Relaxed structures: Cd3SeTe2

One point defect at a time was put into Cd3SeTe2: Te-on-Se antisite (site 2 of 2); Te vacancy (site 2 of 4). The perfect cell has 36 atoms. Its lattice was held, and the atoms relaxed.

A neutral Te-on-Se antisite (site 2 of 2) in Cd3SeTe2 (P3m1), 36-atom cell, relaxed in PBEsol (VASP):
{"group": "P31m", "cell": {"a": 7.786, "c": 22.059}, "sites": [["Cd", "1a", 0, 0, 0.0086], ["Cd", "1a", 0, 0, 0.3214], ["Cd", "1a", 0, 0, 0.6708], ["Cd", "2b", "1/3", "2/3", 0.0152], ["Cd", "2b", "1/3", "2/3", 0.3255], ["Cd", "2b", "1/3", "2/3", 0.6679], ["Cd", "3c", 0, 0.6523, 0.1717], ["Cd", "3c", 0, 0.6641, 0.841], ["Cd", "3c", 0, 0.6692, 0.4968], ["Se", "2b", "1/3", "2/3", 0.1349], ["Se", "3c", 0, 0.6638, 0.2913], ["Te", "1a", 0, 0, 0.135], ["Te", "1a", 0, 0, 0.4494], ["Te", "1a", 0, 0, 0.7975], ["Te", "2b", "1/3", "2/3", 0.4527], ["Te", "2b", "1/3", "2/3", 0.7948], ["Te", "3c", 0, 0.6628, 0.9678], ["Te", "3c", 0, 0.6685, 0.6236]]}

A neutral Te vacancy (site 2 of 4) in Cd3SeTe2 (P3m1), 36-atom cell, relaxed in PBEsol (VASP):
35
Lattice="6.743 3.893 0 -6.743 3.893 0 0 0 22.0593" pbc="T T T"
Cd -4.509 5.175 0.317
Cd 0.007 5.142 0.447
Cd 4.462 5.142 0.447
Se -4.509 5.109 2.993
Se 0 5.095 3.12
Se 4.469 5.095 3.12
Cd 2.234 3.745 3.926
Cd -2.3 3.826 3.863
Cd 0.026 7.719 3.863
Se -2.302 3.758 6.537
Se 0.028 7.651 6.537
Se 2.234 3.591 6.615
Cd 0.023 5.015 7.224
Cd 4.446 5.015 7.224
Cd -4.509 4.88 7.718
Te -2.072 1.396 10.017
Te -0.203 5.289 10.017
Cd -6.025 4.109 10.504
Cd -2.993 4.109 10.504
Cd 2.234 4.448 11.097
Te 0.058 0.157 13.434
Te -2.332 4.05 13.434
Te 2.234 3.934 13.812
Cd -2.191 1.472 14.546
Cd -0.083 5.365 14.546
Cd -4.509 5.134 14.802
Te -2.23 1.357 17.422
Te -0.045 5.25 17.422
Te 2.234 1.323 17.6
Cd 2.234 3.992 18.481
Cd -2.221 3.908 18.583
Cd 6.689 3.908 18.583
Te 2.234 3.893 21.346
Te -2.235 3.845 21.42
Te -0.039 7.739 21.42
